Relaxed structures: NiS

One point defect at a time was put into NiS: S vacancy; Ni-on-S antisite; Ni interstitial. The perfect cell has 30 atoms. Its lattice was held, and the atoms relaxed.

A neutral S vacancy in NiS (R3m), 30-atom cell, relaxed in PBEsol:
29
Lattice="-4.7047 -2.7163 5.1562 4.7047 -2.7163 5.1562 0 5.4325 5.1562" pbc="T T T"
S 1.649 -0.867 3.081
S 0.074 1.862 3.081
S -1.581 -0.913 3.247
Ni 0.11 -1.457 4.515
Ni -1.207 0.824 4.515
Ni 1.245 0.719 4.623
S 1.488 -0.983 6.201
S -0.107 1.78 6.201
Ni -3.545 -2.047 6.69
Ni 3.4 -2.003 6.713
Ni -0.034 3.946 6.713
S -0.03 -3.583 7.243
S -3.118 1.765 7.243
S 3.126 1.805 7.193
Ni 1.224 0.706 7.623
Ni 0.004 -1.459 7.7
Ni -1.262 0.733 7.7
S -1.592 -0.919 9.168
S 1.623 -0.841 9.323
S 0.083 1.826 9.323
S 0.014 -3.613 10.371
S -3.122 1.818 10.371
S 3.124 1.803 10.391
Ni -0.009 -1.434 10.714
Ni -1.247 0.709 10.714
Ni 1.247 0.72 10.848
Ni -0.005 -1.413 13.884
Ni -1.226 0.702 13.884
Ni 1.263 0.729 13.901

A neutral Ni-on-S antisite in NiS (R3m), 30-atom cell, relaxed in PBEsol:
30
Lattice="-4.7047 -2.7163 5.1562 4.7047 -2.7163 5.1562 0 5.4325 5.1562" pbc="T T T"
S 1.607 -1.035 3.176
S -0.093 1.909 3.176
S -1.554 -0.897 3.286
Ni 1.261 0.728 4.541
Ni 0.11 -1.481 4.635
Ni -1.228 0.835 4.635
Ni -2.075 -1.198 5.513
S 1.562 -0.91 6.211
S -0.007 1.808 6.211
Ni 3.437 -1.946 6.672
Ni 0.033 3.95 6.672
Ni -3.565 -2.058 7.043
S 3.126 1.805 7.177
S -0.024 -3.601 7.259
S -3.131 1.78 7.259
Ni -0.103 -1.466 7.505
Ni -1.321 0.644 7.505
Ni 1.202 0.694 7.684
S -1.584 -0.915 9.131
S 1.607 -0.829 9.339
S 0.086 1.806 9.339
S 3.176 1.833 10.402
S 0.308 -3.555 10.516
S -2.925 2.044 10.516
Ni -0.009 -1.403 10.734
Ni -1.219 0.694 10.734
Ni 1.287 0.743 10.853
Ni -0.017 -1.393 13.896
Ni -1.215 0.682 13.896
Ni 1.269 0.733 13.869

A neutral Ni interstitial in NiS (R3m), 30-atom cell, relaxed in PBEsol:
31
Lattice="-4.7047 -2.7163 5.1562 4.7047 -2.7163 5.1562 0 5.4325 5.1562" pbc="T T T"
S -1.593 -0.889 3.045
S 1.594 -0.891 3.124
S 0.381 1.885 3.156
Ni -0.03 -1.458 4.527
Ni -1.253 0.695 4.543
Ni 1.245 0.689 4.723
S 1.552 -0.965 6.22
S -1.561 -0.924 6.166
S -0.174 1.87 6.158
Ni 3.388 -2.091 6.511
Ni -3.443 -2.002 6.641
Ni -0.006 3.998 6.636
S -0.041 -3.606 7.218
S -3.126 1.828 7.219
S 3.053 1.857 7.244
Ni 1.122 0.842 7.507
Ni -0.03 -1.431 7.693
Ni -1.287 0.714 7.701
Ni 3.14 -0.218 7.968
S -1.56 -0.963 9.327
S 1.563 -0.974 9.288
S 0.01 1.827 9.26
S 0.022 -3.617 10.33
S 3.104 1.741 10.267
S -3.091 1.832 10.34
Ni -1.25 0.732 10.726
Ni -0.02 -1.467 10.844
Ni 1.211 0.693 10.757
Ni 1.257 0.758 13.841
Ni 0.085 -1.378 13.933
Ni -1.25 0.718 13.896
